Computed properties of TiMoB4 (Pmmm)

This crystal was modelled from NbMoB4 (Pmmm; itself made from MoB2 by substitution) by replacing Nb by Ti.

GPAW relaxed the cell in PBEsol, with GPAW's PBE PAW data sets, plane waves to 550 eV, Gaussian smearing of 0.1 eV. A copy was also relaxed with the machine-learned potential MACE-MPA-0.

Computing times, on virtual CPUs of a shared server
Method | k-points | One run
PBEsol (GPAW) | 11×11×7 | 1.9 min on 2 CPUs
MACE-MPA-0 | n/a | under 1 s on 1 CPU
One run is the wall time to compute the 6-atom cell from scratch, at fixed geometry with those k-points, plus any analysis of its bands, orbitals and charges, which differs between methods.

The density of states is a broadened average over interpolated bands, and can be 20% or more from the value at the Fermi level itself.

The crystal is orthorhombic (Pmmm). Its primitive cell in POSCAR format:
TiMoB4
1.0
3.0422 0 0
0 3.1782 0
0 0 5.255
B Ti Mo
4 1 1
Direct
0.5 0.5 0.8356
0 0.5 0.6688
0 0.5 0.3312
0.5 0.5 0.1644
0 0 0
0.5 0 0.5

At 0 K, MACE-MPA-0 finds no imaginary vibration in a supercell of 48 atoms.

Property | Method and value
Formation energy (eV/atom) | PBEsol gives −0.762, MACE-MPA-0 gives −0.721
Volume per atom (Å³) | PBEsol gives 8.47, MACE-MPA-0 gives 8.65
Bulk modulus (GPa) | MACE-MPA-0 gives 292
Density of states at E_F (states/eV per atom) | PBEsol gives 0.34

It has no band gap in PBEsol, and the states at the Fermi level are mainly Mo d and Ti d.